Cubic CoMg4 from first principles

CoMg4 was modelled from CoIn4 (Pm-3m) by replacing In by Mg.

r2SCAN: meta-GGA DFT (our DFT code), gave the structure
HSE06: hybrid DFT (our DFT code), relaxed for itself
PBEsol: plane-wave DFT (VASP), relaxed for itself

Computing times, on virtual CPUs of a shared AMD EPYC server
Method | k-points | One run
r2SCAN (our DFT code) | 7×7×7 | 19 s on 1 CPU
r2SCAN (VASP) | 7×7×7 | not given
PBEsol (VASP) | 7×7×7 | not given
mBEEF (VASP) | 7×7×7 | not given
LAK (VASP) | 7×7×7 | not given
HSE06 (our DFT code) | 6×6×6 | 32 s on 2 CPUs
RPA@r2SCAN (VASP) | n/a | not given
One run is the wall time to compute the 5-atom cell from scratch, at fixed geometry with those k-points, plus any analysis of its bands, orbitals and charges, which differs between methods. The RPA's time for a cell covers about twenty starts of its program, on the primitive cell and several k-meshes, which count as one run.

A machine-learned potential finds that this structure, once disturbed, distorts and gains at least 176 meV per atom. The properties listed below are for a state with no moment on Co. HSE06 tends to make a metal's bands too wide and its moments too large, so a GGA is often nearer to measurement. The density of states is a broadened average over interpolated bands, and can be 20% or more from the value at the Fermi level itself.

The crystal is cubic (Pm-3m). Its primitive cell in fractional coordinates:
a, b, c = 4.776, 4.776, 4.776 Å; α, β, γ = 90°, 90°, 90°
Co 0 0 0
Mg 0.5 0.5 0.5
Mg 0.5 0 0
Mg 0 0.5 0
Mg 0 0 0.5

At 0 K, PBEsol finds it unstable, with imaginary vibration at the zone centre (down to 66i cm⁻¹). In r2SCAN it is unstable against its elements. The RPA's numerical error is about 5 meV per atom in a crystal with a clear gap and 15 in one without, or at times three times that, so it doesn't resolve smaller differences. Its formation energies count from magnetic elements whose own energies can be 0.1 to 0.2 eV per atom off. In RPA@r2SCAN (VASP), at the r2SCAN geometry, this crystal's formation energy from the elements is 0.350 eV/atom.

Property | Method and value
Formation energy (eV/atom) | r2SCAN gives 0.411, HSE06 gives 0.439, PBEsol gives 0.329
Volume per atom (Å³) | r2SCAN gives 21.79, HSE06 gives 21.67, PBEsol gives 21.83
Bulk modulus (GPa) | r2SCAN gives 45, HSE06 gives 46, PBEsol gives 44
Density of states within 0.4 eV of E_F (states/eV per atom) | r2SCAN gives 0.52, HSE06 gives 0.43, PBEsol gives 0.58
Shear modulus (GPa) | r2SCAN gives 13, PBEsol gives 14

It has no band gap in r2SCAN. It has none in HSE06 either.